Relaxed structures: La4PdZn

In La4PdZn, one Pd atom in 4 was replaced by In or Au. All runs used one cell of 24 atoms, in which the atoms and the lattice relaxed.

La4PdZn (P4/mcc), relaxed in r2SCAN (doubtful: it relaxed to a cell whose proportions differ from the given one's by over 8%):
{"group": "P4/mcc", "cell": {"a": 7.306, "c": 6.779}, "sites": [["La", "8m", 0.171, 0.3206, 0], ["Pd", "2a", 0, 0, 0.25], ["Zn", "2c", 0.5, 0.5, 0.25]]}

La4PdZn (P4/mcc), relaxed in HSE06 (doubtful: it relaxed to a cell whose proportions differ from the given one's by over 8%):
{"group": "P4/mcc", "cell": {"a": 7.343, "c": 6.83}, "sites": [["La", "8m", 0.1704, 0.3196, 0], ["Pd", "2a", 0, 0, 0.25], ["Zn", "2c", 0.5, 0.5, 0.25]]}

La4PdZn (P4/mcc), relaxed in HISS (doubtful: it relaxed to a cell whose proportions differ from the given one's by over 8%):
{"group": "P4/mcc", "cell": {"a": 7.371, "c": 6.882}, "sites": [["La", "8m", 0.1719, 0.319, 0], ["Pd", "2a", 0, 0, 0.25], ["Zn", "2c", 0.5, 0.5, 0.25]]}

In substituting for Pd in La4PdZn (P4/mcc), 1 in 4, relaxed in PBEsol:
{"group": "I422", "cell": {"a": 10.807, "c": 11.428}, "sites": [["In", "2a", 0, 0, 0], ["La", "16k", 0.0831, 0.2388, 0.6297], ["La", "16k", 0.0995, 0.2574, 0.1225], ["Pd", "2b", 0, 0, 0.5], ["Pd", "4e", 0, 0, 0.248], ["Zn", "4c", 0, 0.5, 0], ["Zn", "4d", 0, 0.5, 0.25]]}

In substituting for Pd in La4PdZn (P4/mcc), 1 in 4, relaxed in r2SCAN:
{"group": "I422", "cell": {"a": 10.943, "c": 11.919}, "sites": [["In", "2a", 0, 0, 0], ["La", "16k", 0.077, 0.2377, 0.6298], ["La", "16k", 0.1004, 0.2586, 0.1216], ["Pd", "2b", 0, 0, 0.5], ["Pd", "4e", 0, 0, 0.2457], ["Zn", "4c", 0, 0.5, 0], ["Zn", "4d", 0, 0.5, 0.25]]}

In substituting for Pd in La4PdZn (P4/mcc), 1 in 4, relaxed in HSE06:
{"group": "I422", "cell": {"a": 10.996, "c": 12.063}, "sites": [["In", "2a", 0, 0, 0], ["La", "16k", 0.0759, 0.2367, 0.6294], ["La", "16k", 0.1005, 0.2575, 0.1204], ["Pd", "2b", 0, 0, 0.5], ["Pd", "4e", 0, 0, 0.2466], ["Zn", "4c", 0, 0.5, 0], ["Zn", "4d", 0, 0.5, 0.25]]}

In substituting for Pd in La4PdZn (P4/mcc), 1 in 4, relaxed in HISS (doubtful: it relaxed to a cell whose proportions differ from the given one's by over 8%):
{"group": "I422", "cell": {"a": 10.888, "c": 12.641}, "sites": [["In", "2a", 0, 0, 0], ["La", "16k", 0.069, 0.2403, 0.6278], ["La", "16k", 0.0985, 0.2545, 0.1217], ["Pd", "2b", 0, 0, 0.5], ["Pd", "4e", 0, 0, 0.2469], ["Zn", "4c", 0, 0.5, 0], ["Zn", "4d", 0, 0.5, 0.25]]}

Au substituting for Pd in La4PdZn (P4/mcc), 1 in 4, relaxed in PBEsol:
{"group": "I422", "cell": {"a": 10.537, "c": 11.935}, "sites": [["Au", "2a", 0, 0, 0], ["La", "16k", 0.0863, 0.2442, 0.625], ["La", "16k", 0.0897, 0.2472, 0.1272], ["Pd", "2b", 0, 0, 0.5], ["Pd", "4e", 0, 0, 0.2518], ["Zn", "4c", 0, 0.5, 0], ["Zn", "4d", 0, 0.5, 0.25]]}
